Computed properties of Ta4WZr2C7 (Cm)

This crystal was modelled from Ta4WTi2C7 (Cm; itself made from TaC by substitution) by replacing Ti by Zr.

Method
We optimised the atoms and lattice with plane-wave r2SCAN in VASP, keeping the symmetry. For comparison we relaxed it with PBE (VASP) and the machine-learned potential PET-MAD-S 1.6.

Computing times, on virtual CPUs of a shared server
Method | k-points | One run
r2SCAN (VASP) | 10×10×4 | not given
r2SCAN (GPAW) | 10×10×4 | 21 min on 8 CPUs
PBE (VASP) | 10×10×4 | not given
r2SCAN+rVV10 (VASP) | 10×10×4 | not given
PET-MAD-S 1.6 | n/a | under 1 s on 1 CPU
One run is the wall time to compute the 14-atom cell from scratch, at fixed geometry with those k-points, plus any analysis of its bands, orbitals and charges, which differs between methods.

The density of states is a broadened average over interpolated bands, and can be 20% or more from the value at the Fermi level itself. The formation energy's elemental references include diamond-cubic C.

Structure
data_Ta4WZr2C7
_symmetry_space_group_name_H-M 'Cm'
_symmetry_Int_Tables_number 8
_cell_length_a 13.955
_cell_length_b 3.186
_cell_length_c 7.822
_cell_angle_alpha 90
_cell_angle_beta 112.03
_cell_angle_gamma 90
loop_
_atom_site_label
_atom_site_fract_x
_atom_site_fract_y
_atom_site_fract_z
C1 0.1486 0 0.9381
C2 0.7174 0 0.6442
C3 0.2864 0 0.3577
C4 0.8538 0 0.0708
C5 0.4227 0 0.7752
C6 0.9972 0 0.4891
C7 0.574 0 0.225
Zr1 0.999 0 0.0012
Zr2 0.5704 0 0.7099
Ta1 0.1498 0 0.4316
Ta2 0.7168 0 0.1468
Ta3 0.2859 0 0.8535
Ta4 0.425 0 0.289
W1 0.853 0 0.5679

Properties
Property | r2SCAN | PBE | PET-MAD-S 1.6
Formation energy (eV/atom) | −0.725 | −0.639 | −0.717
Volume per atom (Å³) | 11.52 | 11.57 | 11.49
Bulk modulus (GPa) | n/a | n/a | 255
Density of states within 0.4 eV of E_F (states/eV per atom) | 0.27 | 0.30 | n/a

It has no band gap in r2SCAN, and the states at the Fermi level are mainly Ta d and W d.

Stability
At 0 K, PET-MAD-S 1.6 finds it unstable, with imaginary vibration in a supercell of 56 atoms (down to 109i cm⁻¹).